Relaxed structures: LaY2Ga6

One point defect at a time was put into LaY2Ga6: Ga vacancy; La-on-Y antisite. The perfect cell has 27 atoms. Its lattice was held, and the atoms relaxed.

LaY2Ga6 (P-31m), relaxed in r2SCAN:
{"group": "P-31m", "cell": {"a": 7.302, "c": 4.268}, "sites": [["Ga", "6k", 0, 0.3356, 0.5007], ["La", "1a", 0, 0, 0], ["Y", "2c", "1/3", "2/3", 0]]}

LaY2Ga6 (P-31m), relaxed in PBEsol:
{"group": "P-31m", "cell": {"a": 7.275, "c": 4.165}, "sites": [["Ga", "6k", 0, 0.3355, 0.4986], ["La", "1a", 0, 0, 0], ["Y", "2c", "1/3", "2/3", 0]]}

A neutral Ga vacancy in LaY2Ga6 (P-31m), 27-atom cell, relaxed in r2SCAN:
26
Lattice="7.3016 0 4.2678 -3.6508 6.3234 4.2678 -3.6508 -6.3234 4.2678" pbc="T T T"
La -0.017 0 0.023
Ga -1.179 -2.141 2.127
Ga -1.179 2.141 2.127
La 0.058 0 4.229
Y 0.024 -4.182 4.275
Y -3.647 -2.113 4.269
Y -3.647 2.113 4.269
Y 0.024 4.182 4.275
Ga -2.443 0 6.338
Ga -2.332 -4.303 6.357
Ga 2.384 -4.259 6.426
Ga -1.236 -2.136 6.411
Ga 1.237 -2.121 6.39
Ga -4.852 0 6.397
Ga 2.463 0 6.433
Ga 4.869 0 6.438
Ga -1.236 2.136 6.411
Ga 1.237 2.121 6.39
Ga -2.332 4.303 6.357
Ga 2.384 4.259 6.426
Y 0.01 -4.175 8.537
La -0.041 0 8.544
Y 0.01 4.175 8.537
Ga 1.209 -2.12 10.693
Ga -2.726 0 10.672
Ga 1.209 2.12 10.693

A neutral Ga vacancy in LaY2Ga6 (P-31m), 27-atom cell, relaxed in PBEsol:
26
Lattice="7.2752 0 4.1653 -3.6376 6.3005 4.1653 -3.6376 -6.3005 4.1653" pbc="T T T"
La -0.01 0 0.019
Ga -1.162 -2.132 2.078
Ga -1.162 2.132 2.078
La 0.048 0 4.139
Y 0.026 -4.168 4.161
Y -3.635 -2.107 4.164
Y -3.635 2.107 4.164
Y 0.026 4.168 4.161
Ga -2.299 -4.321 6.205
Ga -1.235 -2.136 6.248
Ga 1.231 -2.115 6.23
Ga -4.838 0 6.233
Ga -2.435 0 6.192
Ga -1.235 2.136 6.248
Ga 1.231 2.115 6.23
Ga -2.299 4.321 6.205
Ga 2.368 -4.254 6.283
Ga 2.451 0 6.293
Ga 4.852 0 6.268
Ga 2.368 4.254 6.283
Y 0.01 -4.151 8.347
La -0.045 0 8.337
Y 0.01 4.151 8.347
Ga 1.204 -2.115 10.438
Ga -2.756 0 10.41
Ga 1.204 2.115 10.438

A neutral La-on-Y antisite in LaY2Ga6 (P-31m), 27-atom cell, relaxed in r2SCAN:
{"group": "R32", "cell": {"a": 12.647, "c": 12.803}, "sites": [["Ga", "18f", 0.1095, 0.2211, 0.4996], ["Ga", "18f", 0.1098, 0.2222, 0.8307], ["Ga", "18f", 0.1102, 0.2228, 0.169], ["La", "3a", 0, 0, 0], ["La", "9d", 0, 0.6674, 0], ["Y", "6c", 0, 0, 0.3342], ["Y", "9d", 0, 0.3328, 0]]}

A neutral La-on-Y antisite in LaY2Ga6 (P-31m), 27-atom cell, relaxed in PBEsol:
{"group": "R32", "cell": {"a": 12.601, "c": 12.496}, "sites": [["Ga", "18f", 0.1096, 0.2212, 0.4996], ["Ga", "18f", 0.1099, 0.2222, 0.8312], ["Ga", "18f", 0.1101, 0.2227, 0.1692], ["La", "3a", 0, 0, 0], ["La", "9d", 0, 0.6677, 0], ["Y", "6c", 0, 0, 0.3344], ["Y", "9d", 0, 0.3323, 0]]}
